Relaxed structures: MoO3

The crystal structure of MoO3 was changed from P21/c to P21/m or Pnma. The composition was held, and the atoms and the lattice relaxed within each structure's symmetry.

MoO3 (P21/c), relaxed in rVV10:
{"group": "P2_1/c", "cell": {"a": 7.449, "b": 7.461, "c": 10.541, "beta": 133.17}, "sites": [["Mo", "4e", 0.0193, 0.0171, 0.2912], ["Mo", "4e", 0.4413, 0.5272, 0.7141], ["O", "4e", 0.013, 0.2435, 0.8005], ["O", "4e", 0.2003, 0.0438, 0.2019], ["O", "4e", 0.2088, 0.0439, 0.7043], ["O", "4e", 0.2889, 0.5502, 0.4943], ["O", "4e", 0.2961, 0.5364, 0.0031], ["O", "4e", 0.477, 0.7445, 0.2806]]}
